Monoclinic Y3Ir2Ga2Sb2 from first principles

The starting structure is that of Y3Co2Ge4 (C2/m), with Ge replaced by equal parts of Ga and Sb and Co replaced by Ir in one ordered arrangement.

How was it computed?
Structure relaxed by PBEsol in the program Quantum ESPRESSO. Relaxed separately: the machine-learned potential SevenNet-0.

Computing times, on virtual CPUs of a shared server
Method | k-points | One run
PBEsol (Quantum ESPRESSO) | 8×8×4 | 2.5 min on 16 CPUs
SevenNet-0 | n/a | under 1 s on 1 CPU
One run is the wall time to compute the 9-atom cell from scratch, at fixed geometry with those k-points, plus any analysis of its bands, orbitals and charges, which differs between methods.

The density of states is a broadened average over interpolated bands, and can be 20% or more from the value at the Fermi level itself. The k-mesh alone can make changes of about 3% in the density of states, so its trend here is hardly resolved.

Where are the atoms?
The crystal is monoclinic (C2/m). Its primitive cell in POSCAR format:
Y3Ir2Ga2Sb2
1.0
-2.6213 -2.2408 -4.5949
-2.6213 2.2408 -4.5949
8.9089 0 0.001
Ga Y Sb Ir
2 3 2 2
Direct
0.3017 0.3017 0.9618
0.6983 0.6983 0.0382
0.6492 0.6492 0.6888
0.3508 0.3508 0.3112
0 0 0
0.8971 0.8971 0.5876
0.1029 0.1029 0.4124
0.6382 0.6382 0.277
0.3618 0.3618 0.723

What does the calculation predict?
Property | Method and value
Formation energy (eV/atom) | PBEsol gives −0.773, SevenNet-0 gives −0.801
Volume per atom (Å³) | PBEsol gives 20.38, SevenNet-0 gives 21.43
Bulk modulus (GPa) | SevenNet-0 gives 82
Density of states at E_F (states/eV per atom) | PBEsol gives 0.47

It has no band gap in PBEsol, and the states at the Fermi level are mainly Y d and Ir d.

What is known of its stability?
At 0 K, SevenNet-0 finds no imaginary vibration in a supercell of 36 atoms.